Relaxed structures: Ba2TiRuO6

In Ba2TiRuO6, every Ti atom was replaced by Zr or Sn. Each began in the structure of Ba2TiRuO6, and the atoms and the lattice relaxed within its symmetry.

Ba2TiRuO6 (Amm2), spin-polarized, relaxed in PBE (VASP):
{"group": "Amm2", "cell": {"a": 8.092, "b": 5.673, "c": 5.677}, "sites": [["Ba", "4c", 0.2487, 0, 0.9968], ["O", "4c", 0.2461, 0, 0.4927], ["O", "4d", 0, 0.2481, 0.7367], ["O", "4e", 0.5, 0.2499, 0.7442], ["Ru", "2b", 0.5, 0, 0.494], ["Ti", "2a", 0, 0, 0.5074]]}

Ba2ZrRuO6 (P4/mmm), spin-polarized, relaxed in PBE (VASP):
{"group": "P4/mmm", "cell": {"a": 4.143, "c": 8.257}, "sites": [["Ba", "2h", 0.5, 0.5, 0.2593], ["O", "2e", 0, 0.5, 0.5], ["O", "2f", 0, 0.5, 0], ["O", "2g", 0, 0, 0.257], ["Ru", "1b", 0, 0, 0.5], ["Zr", "1a", 0, 0, 0]]}

Ba2SnRuO6 (P4/mmm), spin-polarized, relaxed in PBE (VASP):
{"group": "P4/mmm", "cell": {"a": 4.086, "c": 8.328}, "sites": [["Ba", "2h", 0.5, 0.5, 0.2579], ["O", "2e", 0, 0.5, 0.5], ["O", "2f", 0, 0.5, 0], ["O", "2g", 0, 0, 0.2548], ["Ru", "1b", 0, 0, 0.5], ["Sn", "1a", 0, 0, 0]]}

Ba2ZrRuO6 (Cmmm), held on the lattice of Ba2TiRuO6, spin-polarized, relaxed in PBE (VASP):
{"group": "Cmmm", "cell": {"a": 5.673, "b": 5.677, "c": 8.092}, "sites": [["Ba", "4k", 0, 0, 0.2577], ["O", "4e", 0.25, 0.25, 0], ["O", "4f", 0.25, 0.25, 0.5], ["O", "4l", 0, 0.5, 0.2561], ["Ru", "2c", 0, 0.5, 0.5], ["Zr", "2b", 0, 0.5, 0]]}
